Relaxed structures: MgCd2ZnTe4

In MgCd2ZnTe4, every Te atom was replaced by S or Se. Each began in the structure of MgCd2ZnTe4, and the atoms and the lattice relaxed within its symmetry.

MgCd2ZnTe4 (I-4), relaxed in PBE (VASP):
{"group": "I-4", "cell": {"a": 6.48, "c": 12.955}, "sites": [["Cd", "2b", 0, 0, 0.5], ["Cd", "2d", 0, 0.5, 0.75], ["Mg", "2a", 0, 0, 0], ["Te", "8g", 0.2346, 0.7413, 0.1286], ["Zn", "2c", 0, 0.5, 0.25]]}

MgCd2ZnS4 (I-4), relaxed in PBE (VASP):
{"group": "I-4", "cell": {"a": 5.754, "c": 11.452}, "sites": [["Cd", "2b", 0, 0, 0.5], ["Cd", "2d", 0, 0.5, 0.75], ["Mg", "2a", 0, 0, 0], ["S", "8g", 0.2273, 0.7428, 0.128], ["Zn", "2c", 0, 0.5, 0.25]]}
